Relaxed structures: Ga3AlAs4

Biaxial strain was applied to Ga3AlAs4 in the (001) plane. Positive strain is tensile. The atoms and the rest of the lattice relaxed, so that the only stress is the imposed one.

Ga3AlAs4 (P-43m), relaxed in r2SCAN (GPAW):
{"group": "P-43m", "cell": {"a": 5.68}, "sites": [["Al", "1a", 0, 0, 0], ["As", "4e", 0.2495, 0.2495, 0.7505], ["Ga", "3c", 0, 0.5, 0.5]]}

Ga3AlAs4 (P-43m), -1.2% biaxial strain in the (001) plane, relaxed in r2SCAN (GPAW):
{"group": "P-42m", "cell": {"a": 5.612, "c": 5.741}, "sites": [["Al", "1a", 0, 0, 0], ["As", "4n", 0.2494, 0.2494, 0.7503], ["Ga", "1d", 0.5, 0.5, 0], ["Ga", "2f", 0, 0.5, 0.5]]}

Ga3AlAs4 (P-43m), +1.2% biaxial strain in the (001) plane, relaxed in r2SCAN (GPAW):
{"group": "P-42m", "cell": {"a": 5.749, "c": 5.619}, "sites": [["Al", "1a", 0, 0, 0], ["As", "4n", 0.2496, 0.2496, 0.7506], ["Ga", "1d", 0.5, 0.5, 0], ["Ga", "2f", 0, 0.5, 0.5]]}

Ga3AlAs4 (P-43m), +2.4% biaxial strain in the (001) plane, relaxed in r2SCAN (GPAW):
{"group": "P-42m", "cell": {"a": 5.817, "c": 5.556}, "sites": [["Al", "1a", 0, 0, 0], ["As", "4n", 0.2496, 0.2496, 0.7508], ["Ga", "1d", 0.5, 0.5, 0], ["Ga", "2f", 0, 0.5, 0.5]]}

Ga3AlAs4 (P-43m), +2.4% biaxial strain in the (001) plane, other dimensions held, relaxed in r2SCAN (GPAW):
{"group": "P-42m", "cell": {"a": 5.817, "c": 5.68}, "sites": [["Al", "1a", 0, 0, 0], ["As", "4n", 0.2496, 0.2496, 0.7506], ["Ga", "1d", 0.5, 0.5, 0], ["Ga", "2f", 0, 0.5, 0.5]]}
